Relaxed structures: K2CdSnS4

In K2CdSnS4, a fraction x of the K atoms was replaced by Na. Every composition used one cell of 8 atoms with 2 of these sites, and the atoms and the lattice relaxed.

K2CdSnS4 (I-4), relaxed in SCAN+rVV10 (VASP):
{"group": "I-4", "cell": {"a": 7.306, "c": 8.371}, "sites": [["Cd", "2b", 0, 0, 0.5], ["K", "2a", 0, 0, 0], ["K", "2d", 0, 0.5, 0.75], ["S", "8g", 0.1732, 0.7271, 0.3918], ["Sn", "2c", 0, 0.5, 0.25]]}

K2CdSnS4 (I-4), relaxed in LDA (CP2K):
{"group": "I-4", "cell": {"a": 7.203, "c": 8.244}, "sites": [["Cd", "2b", 0, 0, 0.5], ["K", "2a", 0, 0, 0], ["K", "2d", 0, 0.5, 0.75], ["S", "8g", 0.1763, 0.7266, 0.3927], ["Sn", "2c", 0, 0.5, 0.25]]}

KNaCdSnS4 (I-4), relaxed in SCAN+rVV10 (VASP):
{"group": "I-4", "cell": {"a": 6.989, "c": 8.489}, "sites": [["Cd", "2b", 0, 0, 0.5], ["K", "2d", 0, 0.5, 0.75], ["Na", "2a", 0, 0, 0], ["S", "8g", 0.1937, 0.7157, 0.4001], ["Sn", "2c", 0, 0.5, 0.25]]}

KNaCdSnS4 (I-4), relaxed in LDA (CP2K):
{"group": "I-4", "cell": {"a": 6.929, "c": 8.323}, "sites": [["Cd", "2b", 0, 0, 0.5], ["K", "2d", 0, 0.5, 0.75], ["Na", "2a", 0, 0, 0], ["S", "8g", 0.1942, 0.7159, 0.4008], ["Sn", "2c", 0, 0.5, 0.25]]}

Na2CdSnS4 (I-4), relaxed in r2SCAN+D3(BJ)-ATM (our DFT code):
{"group": "I-4", "cell": {"a": 6.482, "c": 9.927}, "sites": [["Cd", "2b", 0, 0, 0.5], ["Na", "2a", 0, 0, 0], ["Na", "2d", 0, 0.5, 0.75], ["S", "8g", 0.2126, 0.7348, 0.3747], ["Sn", "2c", 0, 0.5, 0.25]]}

Na2CdSnS4 (I-4), relaxed in SCAN+rVV10 (VASP):
{"group": "I-4", "cell": {"a": 6.507, "c": 9.751}, "sites": [["Cd", "2b", 0, 0, 0.5], ["Na", "2a", 0, 0, 0], ["Na", "2d", 0, 0.5, 0.75], ["S", "8g", 0.2136, 0.734, 0.3758], ["Sn", "2c", 0, 0.5, 0.25]]}

Na2CdSnS4 (I-4), relaxed in LDA (CP2K):
{"group": "I-4", "cell": {"a": 6.37, "c": 9.993}, "sites": [["Cd", "2b", 0, 0, 0.5], ["Na", "2a", 0, 0, 0], ["Na", "2d", 0, 0.5, 0.75], ["S", "8g", 0.2138, 0.7353, 0.3744], ["Sn", "2c", 0, 0.5, 0.25]]}
